Relaxed structures: SrYCuS3

In SrYCuS3, one Y atom in 6 was replaced by Sc or Cd. All runs used one cell of 36 atoms, in which the atoms and the lattice relaxed.

SrYCuS3 (Cmcm), relaxed in r2SCAN+rVV10+SOC:
{"group": "Cmcm", "cell": {"a": 3.92, "b": 12.911, "c": 10.166}, "sites": [["Cu", "4c", 0, 0.4715, 0.75], ["S", "4c", 0, 0.0753, 0.75], ["S", "8f", 0, 0.3624, 0.5691], ["Sr", "4c", 0, 0.252, 0.25], ["Y", "4a", 0, 0, 0]]}

Sc substituting for Y in SrYCuS3 (Cmcm), 1 in 6, relaxed in r2SCAN:
{"group": "C2/m", "cell": {"a": 13.003, "b": 11.748, "c": 10.172, "beta": 92.41}, "sites": [["Cu", "4i", 0.0266, 0.5, 0.7519], ["Cu", "8j", 0.027, 0.1661, 0.7532], ["S", "4i", 0.0742, 0, 0.2459], ["S", "4i", 0.136, 0.5, 0.9388], ["S", "4i", 0.1363, 0.5, 0.5793], ["S", "8j", 0.0764, 0.3331, 0.2528], ["S", "8j", 0.1327, 0.1602, 0.9426], ["S", "8j", 0.1359, 0.1665, 0.5796], ["Sc", "2a", 0, 0, 0], ["Sr", "4i", 0.2495, 0.5, 0.2345], ["Sr", "8j", 0.2482, 0.1665, 0.2344], ["Y", "2c", 0, 0, 0.5], ["Y", "4g", 0, 0.3316, 0], ["Y", "4h", 0, 0.3333, 0.5]]}

Sc substituting for Y in SrYCuS3 (Cmcm), 1 in 6, relaxed in PBEsol:
{"group": "C2/m", "cell": {"a": 12.816, "b": 11.599, "c": 10.041, "beta": 92.35}, "sites": [["Cu", "4i", 0.0265, 0.5, 0.7519], ["Cu", "8j", 0.0268, 0.1663, 0.7532], ["S", "4i", 0.0746, 0, 0.2459], ["S", "4i", 0.1376, 0.5, 0.939], ["S", "4i", 0.138, 0.5, 0.5788], ["S", "8j", 0.0769, 0.3332, 0.253], ["S", "8j", 0.1343, 0.1601, 0.9428], ["S", "8j", 0.1376, 0.1666, 0.5789], ["Sc", "2a", 0, 0, 0], ["Sr", "4i", 0.2494, 0.5, 0.2351], ["Sr", "8j", 0.2483, 0.1667, 0.2343], ["Y", "2c", 0, 0, 0.5], ["Y", "4g", 0, 0.3316, 0], ["Y", "4h", 0, 0.3334, 0.5]]}

Sc substituting for Y in SrYCuS3 (Cmcm), 1 in 6, relaxed in r2SCAN+rVV10+SOC:
{"group": "C2/m", "cell": {"a": 12.906, "b": 11.707, "c": 10.106, "beta": 91.78}, "sites": [["Cu", "4i", 0.0278, 0.5, 0.7513], ["Cu", "8j", 0.0283, 0.1662, 0.7526], ["S", "4i", 0.0735, 0, 0.2452], ["S", "4i", 0.1373, 0.5, 0.9378], ["S", "4i", 0.138, 0.5, 0.5759], ["S", "8j", 0.0759, 0.3331, 0.2522], ["S", "8j", 0.1341, 0.1602, 0.9417], ["S", "8j", 0.1376, 0.1666, 0.576], ["Sc", "2a", 0, 0, 0], ["Sr", "4i", 0.2488, 0.5, 0.2384], ["Sr", "8j", 0.2476, 0.1666, 0.2374], ["Y", "2c", 0, 0, 0.5], ["Y", "4g", 0, 0.3316, 0], ["Y", "4h", 0, 0.3334, 0.5]]}

Cd substituting for Y in SrYCuS3 (Cmcm), 1 in 6, relaxed in r2SCAN:
{"group": "C2/m", "cell": {"a": 13.042, "b": 11.761, "c": 10.253, "beta": 92.89}, "sites": [["Cd", "2a", 0, 0, 0], ["Cu", "4i", 0.0252, 0.5, 0.7526], ["Cu", "8j", 0.0257, 0.169, 0.7504], ["S", "4i", 0.0748, 0, 0.2534], ["S", "4i", 0.1347, 0.5, 0.5827], ["S", "4i", 0.1347, 0.5, 0.9388], ["S", "8j", 0.0768, 0.334, 0.2538], ["S", "8j", 0.1355, 0.1672, 0.581], ["S", "8j", 0.1363, 0.1677, 0.9379], ["Sr", "4i", 0.2468, 0, 0.7719], ["Sr", "8j", 0.248, 0.1661, 0.2311], ["Y", "2c", 0, 0, 0.5], ["Y", "4g", 0, 0.3301, 0], ["Y", "4h", 0, 0.3333, 0.5]]}

Cd substituting for Y in SrYCuS3 (Cmcm), 1 in 6, relaxed in PBEsol:
{"group": "C2/m", "cell": {"a": 12.85, "b": 11.61, "c": 10.119, "beta": 92.93}, "sites": [["Cd", "2a", 0, 0, 0], ["Cu", "4i", 0.0256, 0.5, 0.7527], ["Cu", "8j", 0.0263, 0.1698, 0.7497], ["S", "4i", 0.0742, 0, 0.2527], ["S", "4i", 0.1365, 0.5, 0.9393], ["S", "4i", 0.1366, 0.5, 0.582], ["S", "8j", 0.077, 0.3341, 0.2543], ["S", "8j", 0.1377, 0.1672, 0.5797], ["S", "8j", 0.1382, 0.1677, 0.9381], ["Sr", "4i", 0.2471, 0, 0.7713], ["Sr", "8j", 0.2478, 0.1661, 0.2315], ["Y", "2c", 0, 0, 0.5], ["Y", "4g", 0, 0.33, 0], ["Y", "4h", 0, 0.3334, 0.5]]}

Cd substituting for Y in SrYCuS3 (Cmcm), 1 in 6, relaxed in r2SCAN+rVV10+SOC:
{"group": "C2/m", "cell": {"a": 12.941, "b": 11.72, "c": 10.185, "beta": 92.42}, "sites": [["Cd", "2a", 0, 0, 0], ["Cu", "4i", 0.0266, 0.5, 0.7522], ["Cu", "8j", 0.0272, 0.169, 0.75], ["S", "4i", 0.0739, 0, 0.2523], ["S", "4i", 0.1361, 0.5, 0.9383], ["S", "4i", 0.1365, 0.5, 0.5797], ["S", "8j", 0.0761, 0.3341, 0.2535], ["S", "8j", 0.1374, 0.1672, 0.5778], ["S", "8j", 0.1377, 0.1677, 0.9376], ["Sr", "4i", 0.2476, 0, 0.7693], ["Sr", "8j", 0.2473, 0.1661, 0.2338], ["Y", "2c", 0, 0, 0.5], ["Y", "4g", 0, 0.33, 0], ["Y", "4h", 0, 0.3333, 0.5]]}
